Relaxed structures: NbWO4

In NbWO4, one Nb atom in 4 was replaced by Sb, Ta or Bi. All runs used one cell of 24 atoms, in which the atoms and the lattice relaxed.

Ta substituting for Nb in NbWO4 (P-6m2), 1 in 4, relaxed in PBE+D3(BJ):
{"group": "P-6m2", "cell": {"a": 5.786, "c": 9.869}, "sites": [["Nb", "3k", 0.5, 0.0001, 0.5], ["O", "2g", 0, 0, 0.1226], ["O", "2h", "1/3", "2/3", 0.3785], ["O", "6n", 0.3301, 0.1651, 0.3786], ["O", "6n", 0.5, 0, 0.1226], ["Ta", "1b", 0, 0, 0.5], ["W", "1c", "1/3", "2/3", 0], ["W", "3j", 0.3333, 0.1667, 0]]}

Bi substituting for Nb in NbWO4 (P-6m2), 1 in 4, relaxed in PBE+D3(BJ):
24
Lattice="5.714 -0.0081 0.4015 -2.864 4.9617 -0.0021 0.6591 0.3765 11.2791" pbc="T T T"
O -0.429 1.406 1.036
O -1.865 3.885 1.033
O 2.418 1.402 1.236
O 0.99 3.875 1.234
Bi 0.81 2.128 3.743
O 0.637 0.301 4.772
O -0.762 3.061 4.784
O 2.317 2.887 5.001
O 3.58 0.421 5.175
Nb -0.928 4.608 6.251
Nb 3.642 2.088 6.474
Nb 2.04 4.342 6.452
O 0.415 0.317 7.227
O -0.808 2.954 7.247
O 2.083 2.692 7.446
O 3.41 0.324 7.579
O 0.393 1.876 9.87
O -1.038 4.36 9.871
O 3.26 1.874 10.073
O 1.823 4.357 10.072
W 1.74 2.654 11.199
W 0.305 5.134 11.212
W 4.596 2.653 11.417
W 3.166 5.13 11.415
